Relaxed structures: Ag5Cu3

Films of Ag5Cu3 with (100) faces were cut to different thicknesses. Each has the bulk's composition, and bare surfaces. The in-plane lattice was held at the bulk's, and all atoms relaxed.

The (100) surface of Ag5Cu3 (I4mm), 3.9 Å film, relaxed in r2SCAN:
16
Lattice="15.2658 0 0 0 3.9828 0 0 0 14.9727" pbc="T T F"
Ag 0.089 1.991 6.031
Ag 2.183 0 6.272
Cu 13.479 0 6.432
Ag 4.268 1.991 6.483
Ag 11.616 1.991 6.453
Ag 9.491 0 6.699
Cu 6.11 0 6.957
Cu 7.698 1.991 7.05
Cu 0.065 0 7.923
Cu 13.743 1.991 8.015
Ag 1.858 1.991 8.274
Ag 3.983 0 8.52
Ag 11.901 0 8.49
Cu 5.846 1.991 8.54
Ag 9.815 1.991 8.7
Ag 7.722 0 8.942

The (100) surface of Ag5Cu3 (I4mm), 3.9 Å film, relaxed in PBEsol:
16
Lattice="15.1242 0 0 0 3.9453 0 0 0 14.9727" pbc="T T F"
Ag 0.09 1.973 6.079
Ag 2.156 0 6.295
Cu 13.359 0 6.441
Ag 4.21 1.973 6.499
Ag 11.513 1.973 6.463
Ag 9.425 0 6.699
Cu 6.038 0 6.927
Cu 7.636 1.973 7.023
Cu 0.074 0 7.949
Cu 13.6 1.973 8.046
Ag 1.863 1.973 8.274
Ag 3.951 0 8.509
Ag 11.772 0 8.474
Cu 5.797 1.973 8.531
Ag 9.718 1.973 8.678
Ag 7.652 0 8.894

The (100) surface of Ag5Cu3 (I4mm), 5.9 Å film, relaxed in r2SCAN:
24
Lattice="15.2658 0 0 0 3.9828 0 0 0 16.9454" pbc="T T F"
Ag 9.549 0 6.363
Ag 4.251 1.991 6.418
Ag 2.095 0 6.452
Ag 0.04 1.991 6.518
Ag 11.805 1.991 6.452
Cu 6.021 0 6.614
Cu 7.578 1.991 6.649
Cu 13.61 0 6.876
Cu 0.197 0 8.473
Ag 4.128 0 8.473
Ag 7.742 0 8.473
Ag 11.578 0 8.473
Ag 2.1 1.991 8.473
Cu 5.939 1.991 8.473
Ag 9.655 1.991 8.473
Cu 13.571 1.991 8.473
Cu 13.61 0 10.069
Cu 6.021 0 10.331
Cu 7.578 1.991 10.296
Ag 0.04 1.991 10.428
Ag 2.095 0 10.493
Ag 4.251 1.991 10.527
Ag 11.805 1.991 10.493
Ag 9.549 0 10.582

The (100) surface of Ag5Cu3 (I4mm), 5.9 Å film, relaxed in PBEsol:
24
Lattice="15.1242 0 0 0 3.9453 0 0 0 16.9454" pbc="T T F"
Ag 9.489 0 6.396
Ag 4.183 1.973 6.446
Ag 2.072 0 6.472
Ag 0.049 1.973 6.545
Ag 11.674 1.973 6.471
Cu 5.956 0 6.624
Cu 7.541 1.973 6.66
Cu 13.474 0 6.837
Cu 0.176 0 8.473
Ag 4.087 0 8.473
Ag 7.671 0 8.473
Ag 11.492 0 8.473
Ag 2.08 1.973 8.473
Cu 5.885 1.973 8.473
Ag 9.576 1.973 8.473
Cu 13.436 1.973 8.473
Cu 13.474 0 10.108
Cu 5.956 0 10.321
Cu 7.541 1.973 10.286
Ag 0.049 1.973 10.401
Ag 2.072 0 10.473
Ag 9.489 0 10.549
Ag 4.183 1.973 10.499
Ag 11.674 1.973 10.474

The (100) surface of Ag5Cu3 (I4mm), 7.9 Å film, relaxed in r2SCAN:
32
Lattice="15.2658 0 0 0 3.9828 0 0 0 18.9181" pbc="T T F"
Ag 2.169 0 6.348
Ag 9.404 0 6.442
Ag 0.047 1.991 6.419
Ag 11.685 1.991 6.383
Ag 4.414 1.991 6.468
Cu 6.132 0 6.745
Cu 13.567 0 6.725
Cu 7.539 1.991 6.833
Cu 0.126 0 8.318
Ag 2.131 1.991 8.299
Cu 13.531 1.991 8.327
Ag 11.623 0 8.392
Ag 4.169 0 8.48
Ag 9.65 1.991 8.493
Ag 7.717 0 8.729
Cu 5.968 1.991 8.724
Cu 13.601 0 10.194
Ag 0.084 1.991 10.189
Ag 2.017 0 10.425
Ag 11.801 1.991 10.438
Ag 3.99 1.991 10.526
Cu 5.898 0 10.591
Ag 9.764 0 10.619
Cu 7.759 1.991 10.6
Cu 15.172 0 12.086
Cu 5.934 1.991 12.193
Cu 13.765 1.991 12.173
Ag 4.052 0 12.536
Ag 7.68 0 12.499
Ag 12.047 0 12.45
Ag 1.771 1.991 12.476
Ag 9.801 1.991 12.57

The (100) surface of Ag5Cu3 (I4mm), 7.9 Å film, relaxed in PBEsol:
32
Lattice="15.1242 0 0 0 3.9453 0 0 0 18.9181" pbc="T T F"
Ag 2.139 0 6.386
Ag 11.576 1.973 6.419
Ag 9.357 0 6.472
Ag 0.052 1.973 6.453
Ag 4.329 1.973 6.488
Cu 6.055 0 6.744
Cu 13.439 0 6.727
Cu 7.5 1.973 6.828
Cu 0.125 0 8.34
Ag 2.102 1.973 8.325
Ag 11.527 0 8.412
Cu 13.408 1.973 8.351
Ag 4.121 0 8.483
Ag 9.569 1.973 8.502
Ag 7.646 0 8.708
Cu 5.908 1.973 8.694
Cu 13.47 0 10.224
Ag 0.084 1.973 10.211
Ag 2.007 0 10.416
Ag 11.683 1.973 10.436
Ag 3.965 1.973 10.506
Cu 5.846 0 10.567
Ag 9.664 0 10.594
Cu 7.687 1.973 10.578
Cu 15.062 0 12.09
Cu 5.876 1.973 12.191
Cu 13.617 1.973 12.174
Ag 11.891 0 12.43
Ag 1.795 1.973 12.446
Ag 4.014 0 12.5
Ag 7.614 0 12.465
Ag 9.701 1.973 12.532

The (100) surface of Ag5Cu3 (I4mm), 9.9 Å film, relaxed in r2SCAN:
40
Lattice="15.2658 0 0 0 3.9828 0 0 0 20.8908" pbc="T T F"
Ag 2.074 0 6.412
Ag 9.552 0 6.402
Ag 4.253 1.991 6.42
Ag 11.806 1.991 6.427
Ag 0.036 1.991 6.456
Cu 6.045 0 6.655
Cu 13.629 0 6.75
Cu 7.595 1.991 6.715
Ag 4.112 0 8.423
Ag 11.731 0 8.44
Ag 2.032 1.991 8.395
Ag 9.694 1.991 8.407
Cu 13.621 1.991 8.441
Cu 0.066 0 8.482
Cu 5.942 1.991 8.52
Ag 7.712 0 8.56
Ag 2.024 0 10.445
Cu 5.917 0 10.445
Ag 9.722 0 10.445
Cu 13.623 0 10.445
Ag 0.046 1.991 10.445
Ag 4.101 1.991 10.445
Cu 7.62 1.991 10.445
Ag 11.826 1.991 10.445
Ag 7.712 0 12.331
Cu 0.066 0 12.409
Cu 5.942 1.991 12.37
Cu 13.621 1.991 12.45
Ag 4.112 0 12.468
Ag 11.731 0 12.451
Ag 2.032 1.991 12.496
Ag 9.694 1.991 12.484
Cu 13.629 0 14.141
Cu 6.045 0 14.236
Cu 7.595 1.991 14.176
Ag 0.036 1.991 14.435
Ag 2.074 0 14.479
Ag 9.552 0 14.489
Ag 4.253 1.991 14.47
Ag 11.806 1.991 14.463

The (100) surface of Ag5Cu3 (I4mm), 9.9 Å film, relaxed in PBEsol:
40
Lattice="15.1242 0 0 0 3.9453 0 0 0 20.8908" pbc="T T F"
Ag 9.484 0 6.446
Ag 2.053 0 6.458
Ag 0.041 1.973 6.504
Ag 4.19 1.973 6.463
Ag 11.684 1.973 6.47
Cu 5.977 0 6.673
Cu 7.547 1.973 6.733
Cu 13.494 0 6.764
Ag 4.073 0 8.445
Ag 2.02 1.973 8.421
Ag 9.604 1.973 8.434
Cu 0.078 0 8.493
Ag 11.617 0 8.46
Cu 5.887 1.973 8.531
Cu 13.484 1.973 8.464
Ag 7.64 0 8.563
Ag 2.009 0 10.445
Cu 5.867 0 10.445
Ag 9.624 0 10.445
Cu 13.489 0 10.445
Ag 0.051 1.973 10.445
Ag 4.061 1.973 10.445
Cu 7.577 1.973 10.445
Ag 11.703 1.973 10.445
Ag 7.64 0 12.328
Cu 0.078 0 12.398
Ag 4.073 0 12.445
Ag 11.617 0 12.431
Cu 5.887 1.973 12.36
Cu 13.484 1.973 12.426
Ag 2.02 1.973 12.47
Ag 9.604 1.973 12.457
Cu 13.494 0 14.127
Cu 5.977 0 14.218
Cu 7.547 1.973 14.158
Ag 2.053 0 14.433
Ag 9.484 0 14.445
Ag 0.041 1.973 14.387
Ag 4.19 1.973 14.428
Ag 11.684 1.973 14.421
